Computed properties of WSe3 (P-1)

WSe3 was modelled from WO3 (P-1) by replacing O by Se.

Method
PBEsol: plane-wave DFT (GPAW), gave the structure
PET-OMAD-S: machine-learned potential, relaxed for itself
revTPSS: meta-GGA DFT (VASP), relaxed for itself
LDA: plane-wave DFT (VASP), relaxed for itself

Computing times, on virtual CPUs of a shared Intel Xeon server
Method | k-points | One run
PBEsol (GPAW) | 4×4×3 | 11 min on 8 CPUs
LDA (VASP) | 4×4×3 | not given
revTPSS (VASP) | 4×4×3 | not given
B3LYP (VASP) | 2×2×2 | not given
PET-OMAD-S | n/a | under 1 s on 1 CPU
One run is the wall time to compute the 16-atom cell from scratch, at fixed geometry with those k-points, plus any analysis of its bands, orbitals and charges, which differs between methods.

An atom moved by 1.0 Å as the cell relaxed, so its bonds may not be those that it was built with. The relaxed crystal lies within 0.1 Å of the higher symmetry P21/c. In a test of crystals so near a higher symmetry, about one in twenty had stopped over 1 meV per atom short of its minimum. A review of the runs doubts the band gap from B3LYP (VASP), as the run may have ended in a false, metastable or unconverged electronic or spin state. A review of the runs doubts the band gap from B3LYP (VASP), as the k-mesh, or the interpolation on it, may be too coarse.

Properties
Property | Method and value
Formation energy (eV/atom) | PBEsol gives −0.073, revTPSS gives −0.018, LDA gives −0.085
Volume per atom (Å³) | PBEsol gives 22.51, PET-OMAD-S gives 22.08, revTPSS gives 22.84, LDA gives 22.02
Highest TO phonon at Γ (cm⁻¹) | PET-OMAD-S gives 285

It has no band gap in PBEsol.

Stability
At 0 K, local-orbital PBEsol in the program SIESTA finds no imaginary vibration at the zone centre, though PET-OMAD-S finds almost no stiffness against one strain.

Structure
data_WSe3
_symmetry_space_group_name_H-M 'P-1'
_symmetry_Int_Tables_number 2
_cell_length_a 6.19
_cell_length_b 6.268
_cell_length_c 9.34
_cell_angle_alpha 83.82
_cell_angle_beta 89.84
_cell_angle_gamma 89.95
loop_
_atom_site_label
_atom_site_fract_x
_atom_site_fract_y
_atom_site_fract_z
Se1 0.1084 0.7442 0.4962
Se2 0.6063 0.2594 0.0039
Se3 0.0822 0.1169 0.1918
Se4 0.3595 0.3799 0.3085
Se5 0.1395 0.3806 0.8079
Se6 0.418 0.1172 0.693
W1 0.7239 0.2456 0.2777
W2 0.2242 0.7537 0.2221

W has 6 Se at 2.36 to 2.65 Å.